Relaxed structures: YbC6

In YbC6, every Yb atom was replaced by Y, La or Eu. Each began in the structure of YbC6, and the atoms and the lattice relaxed within its symmetry.

EuC6 (P63/mmc), spin-polarized, unstable to distortion according to a learned potential, relaxed in PBEsol:
{"group": "P6_3/mmc", "cell": {"a": 4.315, "c": 9.337}, "sites": [["C", "12i", 0, 0.3334, 0], ["Eu", "2c", "1/3", "2/3", 0.25]]}

LaC6 (P63/mmc), held on the lattice of YbC6, relaxed in PBEsol:
{"group": "P6_3/mmc", "cell": {"a": 4.324, "c": 8.722}, "sites": [["C", "12i", 0, 0.3333, 0], ["La", "2c", "1/3", "2/3", 0.25]]}
